Relaxed structures: CaGe2O5

One point defect at a time was put into CaGe2O5: O vacancy (site 2 of 5); O vacancy (site 5 of 5); Ge vacancy (site 3 of 3). The perfect cell has 32 atoms. Its lattice was held, and the atoms relaxed.

CaGe2O5 (P-1), relaxed in PBE:
{"group": "P-1", "cell": {"a": 5.52, "b": 5.595, "c": 6.985, "alpha": 104.92, "beta": 102.76, "gamma": 106.4}, "sites": [["Ca", "2i", 0.3348, 0.6781, 0.7374], ["Ge", "1a", 0, 0, 0], ["Ge", "1b", 0, 0, 0.5], ["Ge", "2i", 0.3129, 0.6818, 0.2451], ["O", "2i", 0.0705, 0.9297, 0.7475], ["O", "2i", 0.0853, 0.6863, 0.3897], ["O", "2i", 0.2585, 0.3588, 0.0808], ["O", "2i", 0.3031, 0.8903, 0.0925], ["O", "2i", 0.3729, 0.2405, 0.5682]]}

A neutral O vacancy (site 2 of 5) in CaGe2O5 (P-1), 32-atom cell, relaxed in PBE:
31
Lattice="3.9106 5.3885 -0.0218 3.0956 -3.0157 -6.4263 -4.033 2.3122 -6.373" pbc="T T T"
O 2.244 4.54 -11.049
O 0.599 2.314 -10.051
Ge 2.05 3.39 -9.655
O 2.736 -0.435 -8.895
O 1.104 4.916 -8.879
Ge 1.049 -0.812 -8.171
Ca 4.247 1.258 -8.106
Ca -1.291 1.242 -8.024
O 2.407 2.637 -8.045
Ge -0.39 4.646 -7.936
O 0.788 0.649 -7.024
O -0.226 3.152 -6.992
O 5.356 3.202 -6.946
O -0.85 5.968 -6.842
Ge 3.089 -2.976 -6.429
Ge 1.478 2.306 -6.429
O 3.884 -1.287 -5.903
O 2.201 4.07 -5.889
O -2.312 1.52 -5.779
O 3.223 1.543 -5.841
Ge 3.304 0.045 -4.904
O 0.632 2.1 -4.793
Ca -1.2 3.422 -4.756
Ca 4.264 3.497 -4.775
Ge 1.749 5.425 -4.838
O 1.872 -0.249 -3.916
O 0.255 5.119 -3.905
O 3.074 5.407 -3.648
Ge 0.726 1.206 -3.173
O 2.336 2.33 -2.765
O 0.883 0.197 -1.625

A neutral O vacancy (site 5 of 5) in CaGe2O5 (P-1), 32-atom cell, relaxed in PBE:
31
Lattice="3.9106 5.3885 -0.0218 3.0956 -3.0157 -6.4263 -4.033 2.3122 -6.373" pbc="T T T"
O 2.1 4.476 -11.193
O 0.687 2.364 -10.069
Ge 2.253 3.544 -9.589
O -0.119 -0.749 -9.097
O 1.029 4.922 -8.92
Ge 1.488 -0.631 -8.122
Ca 4.29 1.377 -8.095
Ca -1.255 1.101 -8.017
O 2.319 2.529 -8.027
Ge -0.432 4.599 -7.963
O 5.346 3.211 -7.061
O -0.268 3.118 -6.984
O 0.771 0.58 -6.857
O -0.864 5.948 -6.892
Ge 6.973 2.383 -6.457
Ge 1.437 2.303 -6.403
O 3.831 -1.253 -5.956
O 2.15 4.069 -5.899
O -2.341 1.511 -5.779
O 3.186 1.585 -5.796
Ge 3.401 0.085 -4.877
Ca 4.289 3.528 -4.899
Ca -1.313 3.479 -4.774
Ge 1.728 5.421 -4.831
O 0.538 2.14 -4.689
O 1.925 -0.272 -3.935
O 0.273 5.087 -3.865
O 3.089 5.388 -3.66
Ge 0.806 1.06 -3.237
O 2.186 2.327 -2.693
O 0.882 0.185 -1.631

A neutral Ge vacancy (site 3 of 3) in CaGe2O5 (P-1), 32-atom cell, spin-polarized, relaxed in PBE:
{"group": "P-1", "cell": {"a": 6.658, "b": 7.744, "c": 7.888, "alpha": 69.4, "beta": 86.54, "gamma": 85.55}, "sites": [["Ca", "2i", 0.0837, 0.5841, 0.2006], ["Ca", "2i", 0.3851, 0.9533, 0.2819], ["Ge", "1h", 0.5, 0.5, 0.5], ["Ge", "2i", 0.1243, 0.1906, 0.5544], ["Ge", "2i", 0.2495, 0.7475, 0.7353], ["Ge", "2i", 0.4075, 0.3133, 0.934], ["O", "2i", 0.0205, 0.2633, 0.3324], ["O", "2i", 0.0682, 0.8531, 0.2785], ["O", "2i", 0.1171, 0.8263, 0.9117], ["O", "2i", 0.2104, 0.488, 0.9072], ["O", "2i", 0.2315, 0.3944, 0.5547], ["O", "2i", 0.2971, 0.0007, 0.576], ["O", "2i", 0.3431, 0.0884, 0.9491], ["O", "2i", 0.3838, 0.6986, 0.5469], ["O", "2i", 0.4144, 0.626, 0.25], ["O", "2i", 0.4988, 0.2627, 0.1546]]}
